CsScSTe (R3m)

This crystal was derived from CsLaSTe (R3m) by replacing La by Sc.

r2SCAN: meta-GGA DFT (our DFT code), gave the structure
HSE06: hybrid DFT (VASP), at the r2SCAN geometry
PBEsol: plane-wave DFT (our DFT code), relaxed for itself
RPA@r2SCAN: random-phase approximation (VASP), at the r2SCAN geometry

Computing times, on virtual CPUs of a shared AMD EPYC server
Method | k-points | One run
r2SCAN (our DFT code) | 7×7×7 | 44 s on 1 CPU
PBEsol (our DFT code) | 7×7×7 | 23 s on 1 CPU
rSCAN (GPAW) | 7×7×7 | not given
TM (VASP) | 7×7×7 | not given
HSE06 (VASP) | 4×4×4 | not given
r2SCANh (VASP) | 4×4×4 | not given
RPA@r2SCAN (VASP) | n/a | not given
One run is the wall time to compute the 4-atom cell from scratch, at fixed geometry with those k-points, plus any analysis of its bands, orbitals and charges, which differs between methods. The RPA's time for a cell covers about twenty starts of its program, on the primitive cell and several k-meshes, which count as one run.

Spin-orbit coupling is left out of the properties listed below, though the crystal holds Te. The formation energy's elemental references include the S8 molecule. The RPA's numerical error is about 5 meV per atom in a crystal with a clear gap and 15 in one without, or at times three times that, so it doesn't resolve smaller differences.

Property | Method and value
Band gap (eV) | r2SCAN gives 1.02, HSE06 gives 1.46, PBEsol gives 0.51
Formation energy (eV/atom) | r2SCAN gives −1.698, PBEsol gives −1.479, RPA@r2SCAN gives −1.714
Volume per atom (Å³) | r2SCAN gives 30.68, PBEsol gives 29.27
Mean static permittivity | r2SCAN gives 15.1
Bulk modulus (GPa) | PBEsol gives 41
Harmonic-mean electron mass (m_e) | r2SCAN gives 0.571, PBEsol gives 0.503
Harmonic-mean hole mass (m_e) | r2SCAN gives 0.39, PBEsol gives 0.33
Mean electronic permittivity | r2SCAN gives 6.55
Shear modulus (GPa) | PBEsol gives 24

In r2SCAN the gap is indirect; the valence edge is mainly Te p; the conduction edge is mainly Sc d.

At 0 K, r2SCAN finds no imaginary vibration at the zone centre.

{"space_group": "R3m (No. 160, hexagonal axes)", "abc_angstrom": [4.093, 4.093, 25.373], "angles": [90, 90, 120], "sites": [["S", "3a", 0, 0, 0.7704], ["Te", "3a", 0, 0, 0.2219], ["Cs", "3a", 0, 0, 0.0028], ["Sc", "3a", 0, 0, 0.4872]]}